Relaxed structures: Mg10NiRh11P2

A second Ni atom was put on Rh sites at different distances from the first, in Ni-doped Mg5Rh6P. All runs used one cell of 24 atoms, in which the atoms and the lattice relaxed.

Mg10NiRh11P2 (Cm), relaxed in r2SCAN:
{"group": "Cm", "cell": {"a": 7.509, "b": 12.795, "c": 7.511, "beta": 110.06}, "sites": [["Mg", "2a", 0.4983, 0, 0.5005], ["Mg", "2a", 0.4998, 0.5, 0.0012], ["Mg", "4b", 0.0008, 0.181, 0.4992], ["Mg", "4b", 0.2496, 0.3364, 0.7503], ["Mg", "4b", 0.25, 0.163, 0.2501], ["Mg", "4b", 0.4998, 0.1802, 0.0002], ["Ni", "2a", 0.3879, 0.5, 0.6119], ["P", "2a", 0.2473, 0.5, 0.2431], ["P", "2a", 0.2573, 0, 0.7521], ["Rh", "2a", 0.1032, 0, 0.3969], ["Rh", "2a", 0.112, 0.5, 0.888], ["Rh", "2a", 0.3886, 0, 0.1112], ["Rh", "4b", 0.13, 0.1522, 0.8625], ["Rh", "4b", 0.1378, 0.3479, 0.3696], ["Rh", "4b", 0.3672, 0.156, 0.6328], ["Rh", "4b", 0.3675, 0.3446, 0.1327]]}

Mg10NiRh11P2 (Cm), relaxed in PBEsol:
{"group": "Cm", "cell": {"a": 7.497, "b": 12.75, "c": 7.498, "beta": 110.26}, "sites": [["Mg", "2a", 0.4986, 0, 0.5006], ["Mg", "2a", 0.4997, 0.5, 0.0009], ["Mg", "4b", 0.0007, 0.1814, 0.4993], ["Mg", "4b", 0.2497, 0.3368, 0.7502], ["Mg", "4b", 0.25, 0.1627, 0.2501], ["Mg", "4b", 0.4997, 0.1809, 0.0003], ["Ni", "2a", 0.3891, 0.5, 0.6103], ["P", "2a", 0.2475, 0.5, 0.2441], ["P", "2a", 0.2567, 0, 0.7518], ["Rh", "2a", 0.1032, 0, 0.3972], ["Rh", "2a", 0.1108, 0.5, 0.889], ["Rh", "2a", 0.3893, 0, 0.1107], ["Rh", "4b", 0.1307, 0.1519, 0.8623], ["Rh", "4b", 0.1379, 0.3482, 0.3691], ["Rh", "4b", 0.3669, 0.1556, 0.6332], ["Rh", "4b", 0.3669, 0.3452, 0.1332]]}

Mg10NiRh11P2 (Cm), relaxed in r2SCAN+rVV10:
{"group": "Cm", "cell": {"a": 7.482, "b": 12.756, "c": 7.485, "beta": 110.07}, "sites": [["Mg", "2a", 0.4987, 0, 0.5006], ["Mg", "2a", 0.4996, 0.5, 0.0009], ["Mg", "4b", 0.0007, 0.1805, 0.4993], ["Mg", "4b", 0.2497, 0.3363, 0.7502], ["Mg", "4b", 0.25, 0.1631, 0.2501], ["Mg", "4b", 0.4998, 0.1798, 0.0002], ["Ni", "2a", 0.388, 0.5, 0.612], ["P", "2a", 0.2478, 0.5, 0.2441], ["P", "2a", 0.2563, 0, 0.7517], ["Rh", "2a", 0.1038, 0, 0.3959], ["Rh", "2a", 0.1123, 0.5, 0.8879], ["Rh", "2a", 0.3883, 0, 0.1116], ["Rh", "4b", 0.1298, 0.1527, 0.8629], ["Rh", "4b", 0.1375, 0.3475, 0.3699], ["Rh", "4b", 0.3674, 0.1562, 0.6325], ["Rh", "4b", 0.3677, 0.3442, 0.1325]]}

Mg5NiRh5P (C2/m), close pair, relaxed in r2SCAN:
{"group": "C2/m", "cell": {"a": 7.511, "b": 12.751, "c": 7.511, "beta": 110.38}, "sites": [["Mg", "2a", 0, 0, 0], ["Mg", "2d", 0, 0.5, 0.5], ["Mg", "4g", 0, 0.3193, 0], ["Mg", "4h", 0, 0.18, 0.5], ["Mg", "8j", 0.249, 0.3369, 0.7508], ["Ni", "4i", 0.1077, 0, 0.3989], ["P", "4i", 0.2436, 0.5, 0.2481], ["Rh", "4i", 0.1103, 0.5, 0.8874], ["Rh", "8j", 0.1297, 0.1518, 0.8621], ["Rh", "8j", 0.1367, 0.3458, 0.3705]]}

Mg5NiRh5P (C2/m), close pair, relaxed in PBEsol:
{"group": "C2/m", "cell": {"a": 7.502, "b": 12.702, "c": 7.502, "beta": 110.55}, "sites": [["Mg", "2a", 0, 0, 0], ["Mg", "2d", 0, 0.5, 0.5], ["Mg", "4g", 0, 0.3184, 0], ["Mg", "4h", 0, 0.1803, 0.5], ["Mg", "8j", 0.2491, 0.3373, 0.7507], ["Ni", "4i", 0.1072, 0, 0.4002], ["P", "4i", 0.2432, 0.5, 0.248], ["Rh", "4i", 0.1093, 0.5, 0.8882], ["Rh", "8j", 0.1305, 0.1513, 0.8617], ["Rh", "8j", 0.1368, 0.346, 0.3699]]}

Mg5NiRh5P (C2/m), close pair, relaxed in r2SCAN+rVV10:
{"group": "C2/m", "cell": {"a": 7.484, "b": 12.709, "c": 7.487, "beta": 110.42}, "sites": [["Mg", "2a", 0, 0, 0], ["Mg", "2d", 0, 0.5, 0.5], ["Mg", "4g", 0, 0.3197, 0], ["Mg", "4h", 0, 0.1796, 0.5], ["Mg", "8j", 0.249, 0.3369, 0.7507], ["Ni", "4i", 0.1068, 0, 0.3972], ["P", "4i", 0.2453, 0.5, 0.2487], ["Rh", "4i", 0.111, 0.5, 0.8876], ["Rh", "8j", 0.1294, 0.1526, 0.8626], ["Rh", "8j", 0.1366, 0.3457, 0.3706]]}

Mg5NiRh5P (C2/m), middle pair, relaxed in r2SCAN:
{"group": "C2/m", "cell": {"a": 7.505, "b": 12.763, "c": 7.511, "beta": 110.43}, "sites": [["Mg", "4g", 0, 0.1623, 0], ["Mg", "4h", 0, 0.3372, 0.5], ["Mg", "4i", 0.2493, 0.5, 0.7483], ["Mg", "8j", 0.2486, 0.1812, 0.7513], ["Ni", "4i", 0.1415, 0.5, 0.3591], ["P", "2b", 0, 0.5, 0], ["P", "2c", 0, 0, 0.5], ["Rh", "4i", 0.1443, 0, 0.855], ["Rh", "8j", 0.1126, 0.3477, 0.8799], ["Rh", "8j", 0.1202, 0.1535, 0.387]]}

Mg5NiRh5P (C2/m), middle pair, relaxed in PBEsol:
{"group": "C2/m", "cell": {"a": 7.495, "b": 12.714, "c": 7.5, "beta": 110.61}, "sites": [["Mg", "4g", 0, 0.1622, 0], ["Mg", "4h", 0, 0.3378, 0.5], ["Mg", "4i", 0.2493, 0.5, 0.7481], ["Mg", "8j", 0.2486, 0.1817, 0.7513], ["Ni", "4i", 0.1429, 0.5, 0.3578], ["P", "2b", 0, 0.5, 0], ["P", "2c", 0, 0, 0.5], ["Rh", "4i", 0.1445, 0, 0.8547], ["Rh", "8j", 0.1123, 0.3481, 0.8805], ["Rh", "8j", 0.1196, 0.1532, 0.3872]]}

Mg5NiRh5P (C2/m), middle pair, relaxed in r2SCAN+rVV10:
{"group": "C2/m", "cell": {"a": 7.48, "b": 12.72, "c": 7.485, "beta": 110.45}, "sites": [["Mg", "4g", 0, 0.1624, 0], ["Mg", "4h", 0, 0.3372, 0.5], ["Mg", "4i", 0.2489, 0.5, 0.748], ["Mg", "8j", 0.2487, 0.1808, 0.7512], ["Ni", "4i", 0.1413, 0.5, 0.3591], ["P", "2b", 0, 0.5, 0], ["P", "2c", 0, 0, 0.5], ["Rh", "4i", 0.1438, 0, 0.8557], ["Rh", "8j", 0.1129, 0.3472, 0.8798], ["Rh", "8j", 0.1203, 0.1538, 0.3867]]}

Mg5NiRh5P (P1), far pair, relaxed in r2SCAN:
24
Lattice="-2.1507 -3.0551 -6.3841 2.1464 3.0671 -6.3885 4.3117 -6.1324 0.0072" pbc="T T T"
Rh 4.311 -4.51 -10.759
Rh 0.03 -1.613 -10.811
Mg 2.15 -3.076 -10.455
Mg -0.007 -0.002 -8.677
Mg 0.002 -3.055 -8.478
Mg 4.302 -3.057 -8.467
Rh 2.151 -1.421 -8.366
Rh 2.122 -4.758 -8.308
P 2.215 -6.183 -6.363
Ni -0.045 -4.755 -6.392
Rh 4.327 -4.759 -6.382
Mg 2.158 -3.054 -6.395
Rh -0.037 -1.376 -6.398
Rh 4.353 -1.275 -6.404
P 2.133 0.006 -6.389
Rh 2.118 -4.706 -4.452
Rh 2.148 -1.429 -4.414
Mg 0.002 -3.055 -4.299
Mg 4.304 -3.063 -4.303
Mg 4.309 -6.094 -4.063
Mg 2.154 -3.083 -2.319
Rh 0.029 -1.618 -1.972
Ni 4.31 -4.464 -1.922
Mg 4.306 -6.117 -0.005

Mg5NiRh5P (P1), far pair, relaxed in PBEsol:
24
Lattice="-2.1422 -3.0571 -6.3627 2.14 3.0666 -6.3665 4.2906 -6.1297 0.0053" pbc="T T T"
Rh 0.034 -1.624 -10.79
Rh 4.294 -4.502 -10.736
Mg 2.142 -3.077 -10.417
Mg -0.008 -0.007 -8.661
Mg 0 -3.055 -8.445
Mg 4.287 -3.057 -8.437
Rh 2.115 -4.755 -8.283
Rh 2.143 -1.421 -8.34
Ni -0.025 -4.769 -6.372
Rh 4.302 -4.765 -6.362
Mg 2.148 -3.052 -6.374
Rh -0.031 -1.362 -6.374
Rh 4.324 -1.27 -6.38
P 2.116 -0.007 -6.369
P 2.193 -6.166 -6.341
Rh 2.108 -4.707 -4.438
Rh 2.137 -1.427 -4.398
Mg 0.001 -3.056 -4.291
Mg 4.287 -3.063 -4.292
Mg 4.29 -6.088 -4.036
Mg 2.147 -3.083 -2.315
Rh 0.028 -1.632 -1.957
Ni 4.289 -4.449 -1.9
Mg 4.286 -6.115 -0.011

Mg5NiRh5P (P1), far pair, relaxed in r2SCAN+rVV10:
24
Lattice="-2.143 -3.0459 -6.364 2.14 3.0568 -6.3682 4.2935 -6.11 0.0062" pbc="T T T"
Rh 0.031 -1.607 -10.775
Rh 4.294 -4.495 -10.725
Mg 2.143 -3.064 -10.43
Mg -0.007 -0.003 -8.647
Mg 0.001 -3.045 -8.452
Mg 4.287 -3.047 -8.442
Rh 2.114 -4.734 -8.293
Rh 2.143 -1.421 -8.347
Ni -0.032 -4.738 -6.371
Rh 4.307 -4.738 -6.363
Mg 2.147 -3.045 -6.375
Rh -0.035 -1.373 -6.377
Rh 4.331 -1.279 -6.383
P 2.126 0.002 -6.368
P 2.196 -6.152 -6.345
Rh 2.111 -4.684 -4.428
Rh 2.14 -1.428 -4.394
Mg 4.288 -3.053 -4.288
Mg 0.002 -3.045 -4.286
Mg 4.292 -6.072 -4.053
Mg 2.147 -3.071 -2.304
Rh 0.029 -1.612 -1.968
Ni 4.292 -4.45 -1.922
Mg 4.289 -6.095 -0.007
